Relaxed structures: BaPtAs

One point defect at a time was put into BaPtAs: Pt vacancy; As-on-Pt antisite. The perfect cell has 24 atoms. Its lattice was held, and the atoms relaxed.

A neutral Pt vacancy in BaPtAs (P213), 24-atom cell, relaxed in PBEsol (VASP):
{"group": "R3", "cell": {"a": 9.502, "c": 23.274}, "sites": [["As", "3a", 0, 0, 0.0833], ["As", "3a", 0, 0, 0.586], ["As", "9b", 0.1134, 0.7277, 0.9718], ["As", "9b", 0.1144, 0.7257, 0.4715], ["Ba", "3a", 0, 0, 0.4452], ["Ba", "3a", 0, 0, 0.9414], ["Ba", "9b", 0.0897, 0.4047, 0.3532], ["Ba", "9b", 0.0907, 0.4103, 0.8516], ["Pt", "3a", 0, 0, 0.2978], ["Pt", "9b", 0.0379, 0.7686, 0.5671], ["Pt", "9b", 0.039, 0.7688, 0.0676]]}

A neutral As-on-Pt antisite in BaPtAs (P213), 24-atom cell, relaxed in PBEsol (VASP):
{"group": "R3", "cell": {"a": 9.502, "c": 23.274}, "sites": [["As", "3a", 0, 0, 0.0863], ["As", "3a", 0, 0, 0.5854], ["As", "3a", 0, 0, 0.7965], ["As", "9b", 0.0982, 0.7319, 0.472], ["As", "9b", 0.1196, 0.7353, 0.9709], ["Ba", "3a", 0, 0, 0.4437], ["Ba", "3a", 0, 0, 0.9434], ["Ba", "9b", 0.0906, 0.4072, 0.8515], ["Ba", "9b", 0.0963, 0.4078, 0.353], ["Pt", "3a", 0, 0, 0.2971], ["Pt", "9b", 0.0304, 0.7662, 0.5692], ["Pt", "9b", 0.0452, 0.7761, 0.0659]]}
